Relaxed structures: TiW3Al2C2

In TiW3Al2C2, every Ti atom was replaced by Zr or Hf. Each began in the structure of TiW3Al2C2, and the atoms and the lattice relaxed within its symmetry.

TiW3Al2C2 (P3m1), relaxed in revPBE (VASP):
{"group": "P3m1", "cell": {"a": 3.025, "c": 13.657}, "sites": [["Al", "1a", 0, 0, 0.2497], ["Al", "1c", "2/3", "1/3", 0.7517], ["C", "1b", "1/3", "2/3", 0.0007], ["C", "1b", "1/3", "2/3", 0.5], ["Ti", "1a", 0, 0, 0.5855], ["W", "1a", 0, 0, 0.9104], ["W", "1c", "2/3", "1/3", 0.091], ["W", "1c", "2/3", "1/3", 0.411]]}

TiW3Al2C2 (P3m1), relaxed in r2SCAN (our DFT code):
{"group": "P3m1", "cell": {"a": 2.997, "c": 13.602}, "sites": [["Al", "1a", 0, 0, 0.2498], ["Al", "1c", "2/3", "1/3", 0.7514], ["C", "1b", "1/3", "2/3", 0.0005], ["C", "1b", "1/3", "2/3", 0.5005], ["Ti", "1a", 0, 0, 0.586], ["W", "1a", 0, 0, 0.9097], ["W", "1c", "2/3", "1/3", 0.0912], ["W", "1c", "2/3", "1/3", 0.4108]]}

ZrW3Al2C2 (P3m1), relaxed in r2SCAN (our DFT code):
{"group": "P3m1", "cell": {"a": 3.074, "c": 13.7}, "sites": [["Al", "1a", 0, 0, 0.2454], ["Al", "1c", "2/3", "1/3", 0.7635], ["C", "1b", "1/3", "2/3", 0.0047], ["C", "1b", "1/3", "2/3", 0.4864], ["W", "1a", 0, 0, 0.9188], ["W", "1c", "2/3", "1/3", 0.0909], ["W", "1c", "2/3", "1/3", 0.4025], ["Zr", "1a", 0, 0, 0.5879]]}

HfW3Al2C2 (P3m1), relaxed in PBEsol (our DFT code):
{"group": "P3m1", "cell": {"a": 3.053, "c": 13.604}, "sites": [["Al", "1a", 0, 0, 0.2463], ["Al", "1c", "2/3", "1/3", 0.7608], ["C", "1b", "1/3", "2/3", 0.0034], ["C", "1b", "1/3", "2/3", 0.49], ["Hf", "1a", 0, 0, 0.5876], ["W", "1a", 0, 0, 0.9168], ["W", "1c", "2/3", "1/3", 0.0902], ["W", "1c", "2/3", "1/3", 0.4048]]}

HfW3Al2C2 (P3m1), relaxed in revPBE (VASP):
{"group": "P3m1", "cell": {"a": 3.091, "c": 13.713}, "sites": [["Al", "1a", 0, 0, 0.2461], ["Al", "1c", "2/3", "1/3", 0.7616], ["C", "1b", "1/3", "2/3", 0.0036], ["C", "1b", "1/3", "2/3", 0.4897], ["Hf", "1a", 0, 0, 0.5872], ["W", "1a", 0, 0, 0.9172], ["W", "1c", "2/3", "1/3", 0.09], ["W", "1c", "2/3", "1/3", 0.4045]]}

HfW3Al2C2 (P3m1), relaxed in r2SCAN (our DFT code):
{"group": "P3m1", "cell": {"a": 3.063, "c": 13.646}, "sites": [["Al", "1a", 0, 0, 0.2461], ["Al", "1c", "2/3", "1/3", 0.7612], ["C", "1b", "1/3", "2/3", 0.0034], ["C", "1b", "1/3", "2/3", 0.4899], ["Hf", "1a", 0, 0, 0.5881], ["W", "1a", 0, 0, 0.9165], ["W", "1c", "2/3", "1/3", 0.0904], ["W", "1c", "2/3", "1/3", 0.4043]]}
